Relaxed structures: HfSe5

One point defect at a time was put into HfSe5: Se vacancy (6-fold site); Hf vacancy. The perfect cell has 36 atoms. Its lattice was held, and the atoms relaxed.

A neutral Se vacancy (6-fold site) in HfSe5 (Cmcm), 36-atom cell, relaxed in r2SCAN+D3(BJ) (VASP):
{"group": "C2", "cell": {"a": 11.026, "b": 13.706, "c": 12.311, "beta": 90.0}, "sites": [["Hf", "2a", 0, 0.4809, 0], ["Hf", "2b", 0, 0.8512, 0.5], ["Hf", "4c", 0.1681, 0.9866, 0.0003], ["Hf", "4c", 0.173, 0.3438, 0.4972], ["Se", "2a", 0, 0.8396, 0], ["Se", "4c", 0.0009, 0.1018, 0.0966], ["Se", "4c", 0.0017, 0.9489, 0.3043], ["Se", "4c", 0.002, 0.2352, 0.597], ["Se", "4c", 0.002, 0.386, 0.2004], ["Se", "4c", 0.1322, 0.4648, 0.3353], ["Se", "4c", 0.1401, 0.8703, 0.8229], ["Se", "4c", 0.1607, 0.727, 0.409], ["Se", "4c", 0.1633, 0.6053, 0.9115], ["Se", "4c", 0.1655, 0.7351, 0.6029], ["Se", "4c", 0.1664, 0.4523, 0.687], ["Se", "4c", 0.1666, 0.5939, 0.1046], ["Se", "4c", 0.1698, 0.3391, 0.9907], ["Se", "4c", 0.1712, 0.9935, 0.4926], ["Se", "4c", 0.1738, 0.8835, 0.1924]]}

A neutral Se vacancy (6-fold site) in HfSe5 (Cmcm), 36-atom cell, relaxed in rev-vdW-DF2 (VASP):
{"group": "C2", "cell": {"a": 11.056, "b": 13.667, "c": 12.335, "beta": 90.0}, "sites": [["Hf", "2a", 0, 0.4804, 0], ["Hf", "2b", 0, 0.8515, 0.5], ["Hf", "4c", 0.1679, 0.9861, 0.0006], ["Hf", "4c", 0.1727, 0.3447, 0.4976], ["Se", "2a", 0, 0.837, 0], ["Se", "4c", 0.0002, 0.9515, 0.6941], ["Se", "4c", 0.0005, 0.1013, 0.0982], ["Se", "4c", 0.0016, 0.2359, 0.5987], ["Se", "4c", 0.0023, 0.3832, 0.198], ["Se", "4c", 0.1354, 0.4656, 0.3335], ["Se", "4c", 0.1452, 0.8698, 0.8226], ["Se", "4c", 0.1611, 0.7285, 0.4059], ["Se", "4c", 0.1634, 0.604, 0.9088], ["Se", "4c", 0.1653, 0.735, 0.6032], ["Se", "4c", 0.1653, 0.4542, 0.6859], ["Se", "4c", 0.1664, 0.5937, 0.1054], ["Se", "4c", 0.1698, 0.3361, 0.9924], ["Se", "4c", 0.1711, 0.9965, 0.4937], ["Se", "4c", 0.1715, 0.8823, 0.192]]}

A neutral Hf vacancy in HfSe5 (Cmcm), 36-atom cell, spin-polarized, relaxed in r2SCAN+D3(BJ) (VASP):
35
Lattice="-5.5129 6.8529 0 5.5129 6.8529 0 0 0 -12.3112" pbc="T T T"
Se -0.032 3.871 -11.648
Se -1.833 10.724 -11.648
Se 1.824 10.425 -10.667
Se -3.689 7.706 -10.41
Se -0.072 7.712 -10.412
Se 3.721 7.712 -10.412
Se -1.959 4.504 -9.326
Se 0.095 11.357 -9.326
Hf -0.016 2.515 -9.238
Se 1.824 4.481 -9.172
Hf -1.848 9.368 -9.238
Se -3.689 7.716 -8.062
Se -0.093 7.708 -8.138
Se 3.741 7.708 -8.138
Se -0.073 3.923 -6.9
Se -1.792 10.776 -6.9
Se 1.824 10.921 -6.898
Se -1.908 3.042 -5.522
Se 0.043 9.895 -5.522
Se 1.824 2.886 -5.146
Se -0.029 5.995 -4.261
Se 3.677 5.995 -4.261
Se -3.689 5.95 -4.246
Se 0.08 2.4 -3.23
Se -1.944 9.253 -3.23
Hf -1.861 4.366 -3.067
Hf -0.003 11.219 -3.067
Hf 1.824 4.496 -3.022
Se 1.824 9.245 -3.046
Se -3.689 5.944 -1.851
Se -0.059 6.013 -1.88
Se 3.708 6.013 -1.88
Se -1.762 2.905 -0.778
Se -0.103 9.758 -0.778
Se 1.824 2.993 -0.713

A neutral Hf vacancy in HfSe5 (Cmcm), 36-atom cell, spin-polarized, relaxed in rev-vdW-DF2 (VASP) (doubtful):
35
Lattice="-5.528 6.8334 0 5.528 6.8334 0 0 0 -12.3349" pbc="T T T"
Se -0.031 3.951 -11.618
Se -1.838 10.784 -11.618
Se 1.829 10.251 -10.724
Se -3.699 7.704 -10.477
Se -0.014 7.826 -10.47
Se 3.673 7.826 -10.47
Se -1.941 4.503 -9.277
Se 0.071 11.337 -9.277
Hf 0.004 2.521 -9.25
Se 1.829 4.531 -9.18
Hf -1.874 9.354 -9.25
Se -0.116 7.684 -8.158
Se 3.775 7.684 -8.158
Se -3.699 7.666 -8.086
Se 1.829 10.58 -7.088
Se -0.029 3.894 -6.872
Se -1.84 10.728 -6.872
Se -1.867 2.925 -5.454
Se -0.002 9.758 -5.454
Se 1.829 2.884 -5.247
Se -3.699 5.888 -4.372
Se -0.036 5.97 -4.317
Se 3.694 5.97 -4.317
Se 0.043 2.386 -3.118
Hf -1.866 4.364 -3.084
Hf 1.829 4.469 -3.061
Se -1.912 9.219 -3.118
Hf -0.003 11.198 -3.084
Se 1.829 9.193 -3.043
Se -3.699 5.997 -1.942
Se -0.048 6.015 -1.895
Se 3.707 6.015 -1.895
Se 1.829 2.995 -0.758
Se -1.802 2.957 -0.719
Se -0.068 9.791 -0.719
